Orthorhombic FeMn2PtNi4 from first principles

This crystal was built from FeCo2PtNi4 (Pmmm; itself made from Ni3Fe by substitution) by replacing Co by Mn.

We optimised the atoms and lattice with plane-wave r2SCAN in our DFT code, keeping the symmetry. For comparison we relaxed it with the hybrid HSE06 (our DFT code) and PBEsol (our DFT code).

Computing times, on virtual CPUs of a shared AMD EPYC server
Method | k-points | One run
r2SCAN (our DFT code) | 11×11×6 | 1.7 min on 2 CPUs
PBEsol (our DFT code) | 11×11×6 | 2.3 min on 1 CPU
r2SCAN+rVV10 (our DFT code) | 11×11×6 | 74 s on 2 CPUs
v2-sregTM (VASP) | 11×11×6 | not given
HISS (our DFT code) | 9×9×5 | 62 s on 16 CPUs
HSE06 (our DFT code) | 9×9×5 | 56 s on 16 CPUs
PBEsol+DMFT (w2dynamics) | 10×10×6 | not given
One run is the wall time to compute the 8-atom cell from scratch, at fixed geometry with those k-points, plus any analysis of its bands, orbitals and charges, which differs between methods. DMFT's k-points and times are for primitive cells, which can have fewer atoms, and one run covers its bands and all the iterations of its loop.

r2SCAN tends to overstate a metal's moments. The formation energy's elemental references include antiferromagnetic fcc Mn. HSE06 tends to make a metal's bands too wide and its moments too large, so a GGA is often nearer to measurement. The density of states is a broadened average over interpolated bands, and can be 20% or more from the value at the Fermi level itself. Bulk FeMn2PtNi4 was computed with parallel spins. At its relaxed geometry under PBEsol, the lower of two antiparallel starts ends about 40 meV per magnetic atom lower, so the moment, gap and stability given are not the ground state's. That test may not hold for r2SCAN, which finds much larger moments.

The crystal is orthorhombic (Pmmm). Its primitive cell in extended XYZ format, in Å:
8
Lattice="3.7681 0 0 0 3.4583 0 0 0 7.5028" pbc="T T T"
Fe 0 0 3.751
Mn 1.884 0 5.648
Mn 1.884 0 1.854
Ni 0 1.729 5.556
Ni 1.884 1.729 0
Ni 0 1.729 1.947
Ni 1.884 1.729 3.751
Pt 0 0 0

Property | r2SCAN | HSE06 | PBEsol
Formation energy (eV/atom) | −0.251 | −0.346 | −0.078
Spin moment per atom (μB) | 1.71 | 1.85 | 1.29
Volume per atom (Å³) | 12.22 | 12.76 | 11.48
Bulk modulus (GPa) | 186 | n/a | 193
Density of states at E_F (states/eV per atom) | 0.43 | 0.27 | 1.10

It has no band gap in r2SCAN. It has none in HISS or HSE06 either. The machine-learned potential PET-OMat-S disagrees on the bulk modulus, giving 125 GPa. Dynamical mean-field theory (PBEsol+DMFT in w2dynamics; U = 6.6 eV and J = 0.82 eV on Fe d; U = 6 eV and J = 0.76 eV on Mn d; U = 8.5 eV and J = 0.93 eV on Ni d) describes the paramagnet at 600 K. Such results depend on U and J. The paramagnet is a bad metal, in which d electrons of Fe and Mn scatter too strongly to form quasiparticles, so it has no mass enhancement. It has unscreened d moments of up to 3.6 μB.

At 0 K, PBEsol finds no imaginary vibration at the zone centre.